Relaxed structures: Zr3Sb4

In Zr3Sb4, one Zr atom in 15 (14-fold site) was replaced by Sc, Nb or Hf. All runs used one cell of 35 atoms, in which the atoms and the lattice relaxed.

Zr3Sb4 (I4/mmm), relaxed in HSE06:
{"group": "I4/mmm", "cell": {"a": 3.83, "c": 22.171}, "sites": [["Sb", "4e", 0, 0, 0.158], ["Sb", "4e", 0, 0, 0.4329], ["Zr", "2a", 0, 0, 0], ["Zr", "4e", 0, 0, 0.2934]]}

Sc substituting for Zr (14-fold site) in Zr3Sb4 (I4/mmm), 1 in 15, relaxed in r2SCAN:
{"group": "I4/m", "cell": {"a": 8.631, "c": 22.576}, "sites": [["Sb", "4e", 0, 0, 0.1619], ["Sb", "4e", 0, 0, 0.4337], ["Sb", "16i", 0.0998, 0.3014, 0.0661], ["Sb", "16i", 0.0999, 0.3002, 0.3393], ["Sc", "2a", 0, 0, 0], ["Zr", "4e", 0, 0, 0.2947], ["Zr", "8h", 0.1009, 0.2994, 0.5], ["Zr", "16i", 0.1, 0.2997, 0.2058]]}

Sc substituting for Zr (14-fold site) in Zr3Sb4 (I4/mmm), 1 in 15, relaxed in PBEsol:
{"group": "I4/m", "cell": {"a": 8.51, "c": 21.92}, "sites": [["Sb", "4e", 0, 0, 0.1572], ["Sb", "4e", 0, 0, 0.4323], ["Sb", "16i", 0.0997, 0.3005, 0.0676], ["Sb", "16i", 0.0999, 0.3003, 0.3447], ["Sc", "2a", 0, 0, 0], ["Zr", "4e", 0, 0, 0.2929], ["Zr", "8h", 0.1005, 0.2996, 0.5], ["Zr", "16i", 0.0999, 0.2997, 0.2079]]}

Sc substituting for Zr (14-fold site) in Zr3Sb4 (I4/mmm), 1 in 15, relaxed in HSE06:
{"group": "I4/m", "cell": {"a": 8.573, "c": 22.316}, "sites": [["Sb", "4e", 0, 0, 0.1605], ["Sb", "4e", 0, 0, 0.4331], ["Sb", "16i", 0.0998, 0.3014, 0.0668], ["Sb", "16i", 0.1, 0.3002, 0.341], ["Sc", "2a", 0, 0, 0], ["Zr", "4e", 0, 0, 0.2944], ["Zr", "8h", 0.1012, 0.2995, 0.5], ["Zr", "16i", 0.1, 0.2997, 0.2062]]}

Nb substituting for Zr (14-fold site) in Zr3Sb4 (I4/mmm), 1 in 15, relaxed in r2SCAN:
{"group": "I4/m", "cell": {"a": 8.589, "c": 22.365}, "sites": [["Nb", "2a", 0, 0, 0], ["Sb", "4e", 0, 0, 0.1596], ["Sb", "4e", 0, 0, 0.4334], ["Sb", "16i", 0.0989, 0.2935, 0.0664], ["Sb", "16i", 0.0994, 0.301, 0.3415], ["Zr", "4e", 0, 0, 0.2946], ["Zr", "8h", 0.0994, 0.3016, 0.5], ["Zr", "16i", 0.1004, 0.2996, 0.2064]]}

Nb substituting for Zr (14-fold site) in Zr3Sb4 (I4/mmm), 1 in 15, relaxed in PBEsol:
{"group": "I4/m", "cell": {"a": 8.482, "c": 21.799}, "sites": [["Nb", "2a", 0, 0, 0], ["Sb", "4e", 0, 0, 0.1545], ["Sb", "4e", 0, 0, 0.4322], ["Sb", "16i", 0.099, 0.3007, 0.3454], ["Sb", "16i", 0.0995, 0.295, 0.0677], ["Zr", "4e", 0, 0, 0.2924], ["Zr", "8h", 0.0994, 0.3014, 0.5], ["Zr", "16i", 0.1003, 0.2994, 0.2078]]}

Nb substituting for Zr (14-fold site) in Zr3Sb4 (I4/mmm), 1 in 15, relaxed in HSE06:
{"group": "I4/m", "cell": {"a": 8.534, "c": 22.051}, "sites": [["Nb", "2a", 0, 0, 0], ["Sb", "4e", 0, 0, 0.1561], ["Sb", "4e", 0, 0, 0.4327], ["Sb", "16i", 0.0989, 0.3006, 0.3432], ["Sb", "16i", 0.0992, 0.2943, 0.0671], ["Zr", "4e", 0, 0, 0.2931], ["Zr", "8h", 0.0996, 0.3013, 0.5], ["Zr", "16i", 0.1003, 0.2996, 0.2067]]}

Hf substituting for Zr (14-fold site) in Zr3Sb4 (I4/mmm), 1 in 15, relaxed in r2SCAN:
{"group": "I4/m", "cell": {"a": 8.616, "c": 22.44}, "sites": [["Hf", "2a", 0, 0, 0], ["Sb", "4e", 0, 0, 0.1602], ["Sb", "4e", 0, 0, 0.4335], ["Sb", "16i", 0.0998, 0.2983, 0.0666], ["Sb", "16i", 0.0999, 0.3002, 0.3404], ["Zr", "4e", 0, 0, 0.2942], ["Zr", "8h", 0.0988, 0.3005, 0.5], ["Zr", "16i", 0.1001, 0.3, 0.2061]]}

Hf substituting for Zr (14-fold site) in Zr3Sb4 (I4/mmm), 1 in 15, relaxed in PBEsol:
{"group": "I4/m", "cell": {"a": 8.505, "c": 21.846}, "sites": [["Hf", "2a", 0, 0, 0], ["Sb", "4e", 0, 0, 0.1555], ["Sb", "4e", 0, 0, 0.4322], ["Sb", "16i", 0.0999, 0.2988, 0.0678], ["Sb", "16i", 0.0999, 0.3002, 0.3448], ["Zr", "4e", 0, 0, 0.2924], ["Zr", "8h", 0.0993, 0.3004, 0.5], ["Zr", "16i", 0.1001, 0.2999, 0.2079]]}

Hf substituting for Zr (14-fold site) in Zr3Sb4 (I4/mmm), 1 in 15, relaxed in HSE06:
{"group": "I4/m", "cell": {"a": 8.56, "c": 22.176}, "sites": [["Hf", "2a", 0, 0, 0], ["Sb", "4e", 0, 0, 0.1584], ["Sb", "4e", 0, 0, 0.4329], ["Sb", "16i", 0.0999, 0.3002, 0.3421], ["Sb", "16i", 0.0999, 0.299, 0.0672], ["Zr", "4e", 0, 0, 0.2937], ["Zr", "8h", 0.0991, 0.3003, 0.5], ["Zr", "16i", 0.1, 0.2999, 0.2066]]}
